Relaxed structures: TiMo4Al

In TiMo4Al, every Al atom was replaced by Co or Ru. Each began in the structure of TiMo4Al, and the atoms and the lattice relaxed within its symmetry.

TiMo4Co (C2/m), spin-polarized, relaxed in PBEsol (GPAW):
{"group": "C2/m", "cell": {"a": 9.541, "b": 3.122, "c": 6.159, "beta": 107.78}, "sites": [["Co", "2c", 0, 0, 0.5], ["Mo", "4i", 0.1644, 0.5, 0.8255], ["Mo", "4i", 0.1715, 0.5, 0.3357], ["Ti", "2a", 0, 0, 0]]}

TiMo4Ru (C2/m), relaxed in PBEsol (GPAW):
{"group": "C2/m", "cell": {"a": 9.777, "b": 3.112, "c": 6.237, "beta": 108.64}, "sites": [["Mo", "4i", 0.1667, 0.5, 0.8344], ["Mo", "4i", 0.1728, 0.5, 0.3344], ["Ru", "2c", 0, 0, 0.5], ["Ti", "2a", 0, 0, 0]]}

TiMo4Co (C2/m), held on the lattice of TiMo4Al, spin-polarized, relaxed in r2SCAN (VASP):
{"group": "C2/m", "cell": {"a": 9.825, "b": 3.173, "c": 6.317, "beta": 107.79}, "sites": [["Co", "2c", 0, 0, 0.5], ["Mo", "4i", 0.1665, 0.5, 0.8236], ["Mo", "4i", 0.1717, 0.5, 0.3356], ["Ti", "2a", 0, 0, 0]]}

TiMo4Co (C2/m), held on the lattice of TiMo4Al, spin-polarized, relaxed in PBEsol (GPAW):
{"group": "C2/m", "cell": {"a": 9.77, "b": 3.144, "c": 6.264, "beta": 107.89}, "sites": [["Co", "2c", 0, 0, 0.5], ["Mo", "4i", 0.1658, 0.5, 0.8252], ["Mo", "4i", 0.1722, 0.5, 0.3357], ["Ti", "2a", 0, 0, 0]]}
